Computed properties of CaCoSO (Cmcm)

CaCoSO was derived from BaCoSO (Cmcm) by replacing Ba by Ca.

Method
VASP relaxed the cell in PBE, with PBE PAW potentials (O, S, Ca_sv, Co), a 520 eV cutoff, Gaussian smearing of 0.1 eV. A copy was also relaxed with the machine-learned potential MACE-MPA-0.

Computing times, on virtual CPUs of a shared server
Method | k-points | One run
PBE (VASP) | 10×10×7 | 2.8 min on 8 CPUs
MACE-MPA-0 | n/a | under 1 s on 1 CPU
One run is the wall time to compute the 8-atom cell from scratch, at fixed geometry with those k-points, plus any analysis of its bands, orbitals and charges, which differs between methods.

A machine-learned potential finds that this structure, once disturbed, distorts and gains at least 141 meV per atom. The density of states is a broadened average over interpolated bands, and can be 20% or more from the value at the Fermi level itself. The formation energy's elemental references include the S8 molecule. The spins were started parallel, and another order may lie lower.

Structure
The crystal is orthorhombic (Cmcm). Its primitive cell in extended XYZ format, in Å:
8
Lattice="6.0221 0 1.8168 -6.0221 0 1.8168 0 -5.6682 0" pbc="T T T"
O 0 -2.834 0
O 0 0 0
S -2.535 -1.417 1.817
S 2.535 -4.251 1.817
Co 4.722 -1.417 1.817
Co -4.722 -4.251 1.817
Ca 1.247 -1.417 1.817
Ca -1.247 -4.251 1.817

Stability
At 0 K, MACE-MPA-0 finds it unstable, with imaginary vibration at the zone centre (down to 108i cm⁻¹).

Properties
Property | PBE | MACE-MPA-0
Formation energy (eV/atom) | −1.401 | n/a
Spin moment per atom (μB) | 0.67 | n/a
Volume per atom (Å³) | 15.50 | 16.25
Bulk modulus (GPa) | n/a | 76
Density of states at E_F (states/eV per atom) | 0.58 | n/a

It has no band gap in PBE, and the states at the Fermi level are mainly Co d.